Crystal record: Hf2VN3 (I4/mmm)

Hf2VN3 was derived from Hf2ZrN3 (I4/mmm; itself made from HfN by substitution) by replacing Zr by V.

Structure relaxed by PBEsol in the program Quantum ESPRESSO. Also run on that structure: r2SCAN (VASP). Relaxed separately: the machine-learned potential MACE-MPA-0 and PBE (our DFT code).

Computing times, on virtual CPUs of a shared Intel Xeon (Granite Rapids) server
Method | k-points | One run
PBEsol (Quantum ESPRESSO) | 11×11×11 | 2.1 min on 8 CPUs
PBE (our DFT code) | 11×11×11 | not given
r2SCAN (VASP) | 11×11×11 | not given
MACE-MPA-0 | n/a | under 1 s on 1 CPU
One run is the wall time to compute the 6-atom cell from scratch, at fixed geometry with those k-points, plus any analysis of its bands, orbitals and charges, which differs between methods.

A machine-learned potential finds that this structure, once disturbed, distorts and gains at least 9 meV per atom. In a related crystal, the density of states at E_F still moved on a denser k-mesh. The density of states is a broadened average over interpolated bands, and can be 20% or more from the value at the Fermi level itself. The spins were started parallel, and another order may lie lower.

The crystal is tetragonal (I4/mmm). Its primitive cell in POSCAR format:
Hf2VN3
1.0
0 -3.1063 0
-3.1063 0 0
1.5531 -1.5531 -6.6194
N V Hf
3 1 2
Direct
0.5 0.5 0
0.8335 0.1665 0.3331
0.1665 0.8335 0.6669
0 0 0
0.6578 0.3422 0.6844
0.3422 0.6578 0.3156

Property | Method and value
Formation energy (eV/atom) | PBEsol gives −1.666, MACE-MPA-0 gives −1.558
Spin moment per atom (μB) | PBEsol gives 0.15, r2SCAN gives 0.36, PBE gives 0.25
Volume per atom (Å³) | PBEsol gives 10.64, MACE-MPA-0 gives 10.96
Bulk modulus (GPa) | MACE-MPA-0 gives 264
Density of states at E_F (states/eV per atom) | PBEsol gives 0.50, r2SCAN gives 0.31, PBE gives 0.44

It has no band gap in PBEsol, and the states at the Fermi level are mainly V d.

At 0 K, MACE-MPA-0 finds it unstable, with imaginary vibration in a supercell of 24 atoms (down to 52i cm⁻¹).